Crystal record: NaFe2Sb2 (I4/mmm)

The starting structure is that of KFe2As2 (I4/mmm), with K replaced by Na and As replaced by Sb.

We optimised the atoms and lattice with plane-wave PBEsol in VASP, keeping the symmetry. For comparison we relaxed it with the machine-learned potential PET-OMat-S.

Computing times, on virtual CPUs of a shared Intel Xeon server
Method | k-points | One run
PBEsol (VASP) | 11×11×11 | 2.2 min on 2 CPUs
PET-OMat-S | n/a | under 1 s on 1 CPU
One run is the wall time to compute the 5-atom cell from scratch, at fixed geometry with those k-points, plus any analysis of its bands, orbitals and charges, which differs between methods.

The density of states is a broadened average over interpolated bands, and can be 20% or more from the value at the Fermi level itself. Bulk NaFe2Sb2 was computed with parallel spins. At its relaxed geometry under PBEsol, the lower of two antiparallel starts ends within 15 meV per magnetic atom, so the true order is left open. The k-mesh alone can make changes of about 3% in the density of states, so its trend here is hardly resolved.

data_NaFe2Sb2
_symmetry_space_group_name_H-M 'I4/mmm'
_symmetry_Int_Tables_number 139
_cell_length_a 3.469
_cell_length_b 3.469
_cell_length_c 17.041
_cell_angle_alpha 90
_cell_angle_beta 90
_cell_angle_gamma 90
loop_
_atom_site_label
_atom_site_fract_x
_atom_site_fract_y
_atom_site_fract_z
Na1 0 0 0
Fe1 0 0.5 0.25
Sb1 0 0 0.3637

Property | Method and value
Formation energy (eV/atom) | PBEsol gives −0.043, PET-OMat-S gives −0.011
Spin moment per atom (μB) | PBEsol gives 0.82
Volume per atom (Å³) | PBEsol gives 20.50, PET-OMat-S gives 21.22
Bulk modulus (GPa) | PET-OMat-S gives 32
Density of states at E_F (states/eV per atom) | PBEsol gives 0.49
Highest phonon at Γ (cm⁻¹) | PBEsol gives 277, PET-OMat-S gives 240

It has no band gap in PBEsol, and the states at the Fermi level are mainly Fe d.

At 0 K, PBEsol finds almost no stiffness against one strain.